ScPb2SbO6 (Fm-3m)

The starting structure is that of ScPb2TaO6 (Fm-3m), with Ta replaced by Sb.

Quantum ESPRESSO relaxed the cell in PBE, with GBRV 1.5 ultrasoft PBE pseudopotentials, cutoffs of 40 Ry for the orbitals and 320 Ry for the density, and Gaussian smearing of 0.02 eV. A copy was also relaxed with the machine-learned potential SevenNet-l3i5.

Computing times, on virtual CPUs of a shared server
Method | k-points | One run
PBE (Quantum ESPRESSO) | 6×6×6 | 2.7 min on 1 CPU
SevenNet-l3i5 | n/a | under 1 s on 1 CPU
One run is the wall time to compute the 10-atom cell from scratch, at fixed geometry with those k-points, plus any analysis of its bands, orbitals and charges, which differs between methods.

A machine-learned potential finds that this structure, once disturbed, distorts and gains at least 16 meV per atom. Spin-orbit coupling is left out of the properties listed below, though the crystal holds Pb.

Band gap (eV): PBE gives 2.67
Formation energy (eV/atom): PBE gives −1.812, SevenNet-l3i5 gives −1.856
Volume per atom (Å³): PBE gives 13.74, SevenNet-l3i5 gives 13.71
Harmonic-mean electron mass (m_e): PBE gives 0.309
Highest TO phonon at Γ (cm⁻¹): SevenNet-l3i5 gives 764

In PBE the gap is direct; the valence edge is mainly O p.

At 0 K, PBE in the program VASP finds it unstable, with imaginary vibration at the zone centre (down to 136i cm⁻¹).

{"space_group": "Fm-3m (No. 225)", "abc_angstrom": [8.191, 8.191, 8.191], "angles": [90, 90, 90], "sites": [["O", "24e", 0, 0, 0.2555], ["Sc", "4a", 0, 0, 0], ["Sb", "4b", 0, 0, 0.5], ["Pb", "8c", 0.25, 0.25, 0.25]]}

Sc has 6 O at 2.09 Å; Sb has 6 O at 2.00 Å.